Relaxed structures: CrF3

Films of CrF3 with (10-10) faces were cut to different thicknesses. Each has the bulk's composition, and bare surfaces. The in-plane lattice was held at the bulk's, and all atoms relaxed.

The (10-10) surface of CrF3 (R-3c), 4.3 Å film, spin-polarized, relaxed in PBEsol:
24
Lattice="4.9281 0 0 0 13.1937 0 0 0 16.1733" pbc="T T F"
F 1.695 2.118 6.102
F 3.233 8.715 6.102
F 4.058 3.387 6.733
F 0.87 9.984 6.733
F 1.663 4.684 7.146
F 3.265 11.281 7.146
Cr 2.426 2.794 7.53
Cr 2.502 9.391 7.53
F 4.086 6.021 7.568
F 0.842 12.618 7.568
F 3.116 1.099 8.087
Cr 0 4.398 8.087
F 1.812 7.696 8.087
Cr 0 10.995 8.087
F 0.842 2.775 8.606
Cr 2.502 6.002 8.643
F 4.086 9.372 8.606
Cr 2.426 12.599 8.643
F 3.265 4.112 9.027
F 1.663 10.709 9.027
F 0.87 5.408 9.44
F 4.058 12.005 9.44
F 1.695 0.081 10.072
F 3.233 6.678 10.072

The (10-10) surface of CrF3 (R-3c), 5.7 Å film, spin-polarized, relaxed in PBEsol:
32
Lattice="4.9281 0 0 0 13.1937 0 0 0 17.5959" pbc="T T F"
F 1.155 1.613 5.766
F 3.773 8.21 5.766
F 0.508 5.41 6.677
F 4.42 12.007 6.677
F 3.828 3.319 6.803
F 1.1 9.915 6.803
Cr 2.395 2.101 6.876
Cr 2.533 8.698 6.876
F 1.345 3.218 7.95
Cr 4.802 4.458 8.017
F 3.583 9.815 7.95
Cr 0.127 11.055 8.017
F 3.314 1.061 8.095
F 1.614 7.658 8.095
F 3.272 5.575 8.221
F 1.656 12.172 8.221
F 0.808 5.42 9.375
F 4.12 12.017 9.375
F 4.078 3.337 9.501
F 0.85 9.934 9.501
F 1.119 1.18 9.646
Cr 2.337 6.537 9.579
F 3.809 7.777 9.646
Cr 2.591 13.134 9.579
Cr 0.069 2.297 10.72
Cr 4.859 8.894 10.72
F 3.564 1.079 10.792
F 1.364 7.676 10.792
F 2.972 5.585 10.919
F 1.956 12.182 10.919
F 1.309 2.785 11.83
F 3.619 9.382 11.83

The (10-10) surface of CrF3 (R-3c), 7.1 Å film, spin-polarized, relaxed in PBEsol:
40
Lattice="4.9281 0 0 0 13.1937 0 0 0 19.0186" pbc="T T F"
F 1.285 1.926 5.545
F 3.643 8.522 5.545
F 0.639 5.378 6.721
F 4.29 11.975 6.721
Cr 2.462 2.192 6.792
F 3.977 3.281 6.832
Cr 2.466 8.789 6.792
F 0.951 9.878 6.832
F 1.468 3.208 7.983
F 3.46 9.805 7.983
F 3.199 1.057 8.083
Cr 4.924 4.423 8.072
F 1.729 7.654 8.083
Cr 0.005 11.02 8.072
F 3.379 5.549 8.223
F 1.549 12.146 8.223
F 0.938 5.471 9.382
F 3.99 12.067 9.382
Cr 2.464 0 9.509
F 4.222 3.298 9.509
Cr 2.464 6.597 9.509
F 0.706 9.895 9.509
F 0.938 1.126 9.636
F 3.99 7.723 9.636
F 3.379 1.048 10.796
F 1.549 7.644 10.796
Cr 4.924 2.174 10.946
F 3.199 5.54 10.936
Cr 0.005 8.77 10.946
F 1.729 12.137 10.936
F 1.468 3.389 11.036
F 3.46 9.986 11.036
F 3.977 3.315 12.187
Cr 2.462 4.405 12.226
F 0.951 9.912 12.187
Cr 2.466 11.002 12.226
F 0.639 1.218 12.298
F 4.29 7.815 12.298
F 1.285 4.671 13.473
F 3.643 11.268 13.473
